Relaxed structures: Al5PAs3Sb

The As and Sb atoms of Al5PAs3Sb were arranged in different patterns on the sites that they share. All patterns used one cell of 20 atoms with 8 of these sites, and the atoms and the lattice relaxed.

Al5PAs3Sb (Imm2), Imm2 order with 20% unlike pairs, relaxed in HSE06 (our DFT code):
{"group": "Imm2", "cell": {"a": 4.056, "b": 4.057, "c": 28.678}, "sites": [["Al", "2a", 0, 0, 0.0092], ["Al", "2a", 0, 0, 0.1985], ["Al", "2a", 0, 0, 0.395], ["Al", "2a", 0, 0, 0.6006], ["Al", "2a", 0, 0, 0.7967], ["As", "2b", 0, 0.5, 0.2476], ["As", "2b", 0, 0.5, 0.6495], ["As", "2b", 0, 0.5, 0.8458], ["P", "2b", 0, 0.5, 0.055], ["Sb", "2b", 0, 0.5, 0.4521]]}

Al5PAs3Sb (Imm2), Imm2 order with 20% unlike pairs, relaxed in PBEsol (our DFT code):
{"group": "Imm2", "cell": {"a": 4.051, "b": 4.052, "c": 28.621}, "sites": [["Al", "2a", 0, 0, 0.0094], ["Al", "2a", 0, 0, 0.1985], ["Al", "2a", 0, 0, 0.395], ["Al", "2a", 0, 0, 0.6006], ["Al", "2a", 0, 0, 0.7966], ["As", "2b", 0, 0.5, 0.2476], ["As", "2b", 0, 0.5, 0.6495], ["As", "2b", 0, 0.5, 0.8457], ["P", "2b", 0, 0.5, 0.0551], ["Sb", "2b", 0, 0.5, 0.4521]]}

Al5PAs3Sb (Imm2), Imm2 order with 20% unlike pairs, relaxed in r2SCAN (our DFT code):
{"group": "Imm2", "cell": {"a": 4.056, "b": 4.057, "c": 28.675}, "sites": [["Al", "2a", 0, 0, 0.0093], ["Al", "2a", 0, 0, 0.1986], ["Al", "2a", 0, 0, 0.3948], ["Al", "2a", 0, 0, 0.6008], ["Al", "2a", 0, 0, 0.7966], ["As", "2b", 0, 0.5, 0.2476], ["As", "2b", 0, 0.5, 0.6496], ["As", "2b", 0, 0.5, 0.8457], ["P", "2b", 0, 0.5, 0.0551], ["Sb", "2b", 0, 0.5, 0.452]]}

Al5PAs3Sb (Imm2), Imm2 order with 20% unlike pairs, relaxed in PBEsol+D3(BJ) (VASP):
{"group": "Imm2", "cell": {"a": 4.019, "b": 4.02, "c": 28.388}, "sites": [["Al", "2a", 0, 0, 0.0097], ["Al", "2a", 0, 0, 0.1984], ["Al", "2a", 0, 0, 0.3948], ["Al", "2a", 0, 0, 0.6005], ["Al", "2a", 0, 0, 0.7965], ["As", "2b", 0, 0.5, 0.2475], ["As", "2b", 0, 0.5, 0.6494], ["As", "2b", 0, 0.5, 0.8456], ["P", "2b", 0, 0.5, 0.0552], ["Sb", "2b", 0, 0.5, 0.4522]]}

Al5PAs3Sb (C2), C2 order with 50% unlike pairs, relaxed in PBEsol (our DFT code):
{"group": "C2", "cell": {"a": 5.731, "b": 28.586, "c": 5.731, "beta": 90.01}, "sites": [["Al", "4c", 0.2352, 0.05, 0.2659], ["Al", "4c", 0.2355, 0.4515, 0.2343], ["Al", "4c", 0.2392, 0.3454, 0.7581], ["Al", "4c", 0.24, 0.156, 0.7424], ["Al", "4c", 0.2449, 0.7472, 0.7501], ["As", "2a", 0, 0.0009, 0], ["As", "2a", 0, 0.3975, 0], ["As", "2a", 0, 0.7969, 0], ["As", "2b", 0, 0.104, 0.5], ["As", "2b", 0, 0.2955, 0.5], ["As", "2b", 0, 0.5005, 0.5], ["P", "2a", 0, 0.2023, 0], ["P", "2b", 0, 0.701, 0.5], ["Sb", "2a", 0, 0.6018, 0], ["Sb", "2b", 0, 0.8995, 0.5]]}

Al5PAs3Sb (C2), C2 order with 50% unlike pairs, relaxed in r2SCAN (our DFT code):
{"group": "C2", "cell": {"a": 5.738, "b": 28.641, "c": 5.738, "beta": 90.01}, "sites": [["Al", "4c", 0.2357, 0.0499, 0.2652], ["Al", "4c", 0.2359, 0.4515, 0.235], ["Al", "4c", 0.2391, 0.3454, 0.7587], ["Al", "4c", 0.2399, 0.1558, 0.7418], ["Al", "4c", 0.2451, 0.7474, 0.7501], ["As", "2a", 0, 0.0008, 0], ["As", "2a", 0, 0.3977, 0], ["As", "2a", 0, 0.7969, 0], ["As", "2b", 0, 0.1037, 0.5], ["As", "2b", 0, 0.2957, 0.5], ["As", "2b", 0, 0.5005, 0.5], ["P", "2a", 0, 0.2022, 0], ["P", "2b", 0, 0.7011, 0.5], ["Sb", "2a", 0, 0.6018, 0], ["Sb", "2b", 0, 0.8993, 0.5]]}

Al5PAs3Sb (C2), C2 order with 50% unlike pairs, relaxed in PBEsol+D3(BJ) (VASP):
{"group": "C2", "cell": {"a": 5.686, "b": 28.35, "c": 5.686, "beta": 90.01}, "sites": [["Al", "4c", 0.2346, 0.05, 0.2668], ["Al", "4c", 0.235, 0.4516, 0.2335], ["Al", "4c", 0.239, 0.3452, 0.758], ["Al", "4c", 0.2398, 0.1562, 0.7425], ["Al", "4c", 0.2447, 0.7471, 0.7502], ["As", "2a", 0, 0.001, 0], ["As", "2a", 0, 0.3974, 0], ["As", "2a", 0, 0.7968, 0], ["As", "2b", 0, 0.1043, 0.5], ["As", "2b", 0, 0.2953, 0.5], ["As", "2b", 0, 0.5005, 0.5], ["P", "2a", 0, 0.2024, 0], ["P", "2b", 0, 0.701, 0.5], ["Sb", "2a", 0, 0.6017, 0], ["Sb", "2b", 0, 0.8996, 0.5]]}

Al5PAs3Sb (Imm2), Imm2 order with 40% unlike pairs, relaxed in HSE06 (our DFT code):
{"group": "Imm2", "cell": {"a": 4.058, "b": 4.058, "c": 28.66}, "sites": [["Al", "2a", 0, 0, 0.0028], ["Al", "2a", 0, 0, 0.1921], ["Al", "2a", 0, 0, 0.4048], ["Al", "2a", 0, 0, 0.5939], ["Al", "2a", 0, 0, 0.8064], ["As", "2b", 0, 0.5, 0.4538], ["As", "2b", 0, 0.5, 0.643], ["As", "2b", 0, 0.5, 0.8556], ["P", "2b", 0, 0.5, 0.0484], ["Sb", "2b", 0, 0.5, 0.2493]]}

Al5PAs3Sb (Imm2), Imm2 order with 40% unlike pairs, relaxed in PBEsol (our DFT code):
{"group": "Imm2", "cell": {"a": 4.053, "b": 4.053, "c": 28.602}, "sites": [["Al", "2a", 0, 0, 0.0028], ["Al", "2a", 0, 0, 0.1919], ["Al", "2a", 0, 0, 0.4049], ["Al", "2a", 0, 0, 0.5938], ["Al", "2a", 0, 0, 0.8065], ["As", "2b", 0, 0.5, 0.4539], ["As", "2b", 0, 0.5, 0.6428], ["As", "2b", 0, 0.5, 0.8557], ["P", "2b", 0, 0.5, 0.0483], ["Sb", "2b", 0, 0.5, 0.2492]]}

Al5PAs3Sb (Imm2), Imm2 order with 40% unlike pairs, relaxed in r2SCAN (our DFT code):
{"group": "Imm2", "cell": {"a": 4.058, "b": 4.058, "c": 28.657}, "sites": [["Al", "2a", 0, 0, 0.0027], ["Al", "2a", 0, 0, 0.192], ["Al", "2a", 0, 0, 0.4048], ["Al", "2a", 0, 0, 0.5939], ["Al", "2a", 0, 0, 0.8065], ["As", "2b", 0, 0.5, 0.4538], ["As", "2b", 0, 0.5, 0.6429], ["As", "2b", 0, 0.5, 0.8557], ["P", "2b", 0, 0.5, 0.0483], ["Sb", "2b", 0, 0.5, 0.2493]]}

Al5PAs3Sb (Imm2), Imm2 order with 40% unlike pairs, relaxed in PBEsol+D3(BJ) (VASP):
{"group": "Imm2", "cell": {"a": 4.022, "b": 4.022, "c": 28.366}, "sites": [["Al", "2a", 0, 0, 0.003], ["Al", "2a", 0, 0, 0.1917], ["Al", "2a", 0, 0, 0.405], ["Al", "2a", 0, 0, 0.5936], ["Al", "2a", 0, 0, 0.8067], ["As", "2b", 0, 0.5, 0.454], ["As", "2b", 0, 0.5, 0.6426], ["As", "2b", 0, 0.5, 0.8559], ["P", "2b", 0, 0.5, 0.0483], ["Sb", "2b", 0, 0.5, 0.2492]]}
